Trigonal PdAu2Al4 from first principles

This crystal was derived from PdAu2In4 (R-3m) by replacing In by Al.

We optimised the atoms and lattice with plane-wave r2SCAN in our DFT code, keeping the symmetry. For comparison we relaxed it with PBEsol (our DFT code), the machine-learned potential SevenNet-l3i5 and N12 (VASP).

Computing times, on virtual CPUs of a shared AMD EPYC server
Method | k-points | One run
r2SCAN (our DFT code) | 10×10×10 | 68 s on 1 CPU
r2SCAN (VASP) | 10×10×10 | not given
PBEsol (our DFT code) | 10×10×10 | 41 s on 1 CPU
N12 (VASP) | 10×10×10 | not given
SCAN (VASP) | 10×10×10 | not given
HSE06 (our DFT code) | 8×8×8 | 2 min on 8 CPUs
SevenNet-l3i5 | n/a | under 1 s on 1 CPU
One run is the wall time to compute the 7-atom cell from scratch, at fixed geometry with those k-points, plus any analysis of its bands, orbitals and charges, which differs between methods.

A machine-learned potential finds that this structure, once disturbed, distorts and gains at least 16 meV per atom. N12 is a nonseparable gradient functional of the Minnesota family, fitted to molecules and solids. The density of states is a broadened average over interpolated bands, and can be 20% or more from the value at the Fermi level itself.

The crystal is trigonal (R-3m). Its primitive cell in fractional coordinates:
a, b, c = 3.984, 3.984, 9.379 Å; α, β, γ = 102.26°, 102.26°, 60°
Pd 0 0 0
Al 0.1959 0.1959 0.5878
Al 0.8041 0.8041 0.4122
Al 0.3783 0.3783 0.1349
Al 0.6217 0.6217 0.8651
Au 0.0993 0.0993 0.2978
Au 0.9007 0.9007 0.7022

Property | r2SCAN | PBEsol | SevenNet-l3i5 | N12
Formation energy (eV/atom) | −0.448 | −0.446 | −0.457 | −0.285
Volume per atom (Å³) | 17.86 | 17.71 | 18.20 | 17.47
Density of states at E_F (states/eV per atom) | 0.32 | 0.34 | n/a | 0.34
Highest phonon at Γ (cm⁻¹) | n/a | 309 | 277 | n/a

It has no band gap in r2SCAN. It has none in HSE06 either.

At 0 K, PBEsol finds no imaginary vibration at the zone centre, though SevenNet-l3i5 finds almost no stiffness against one strain.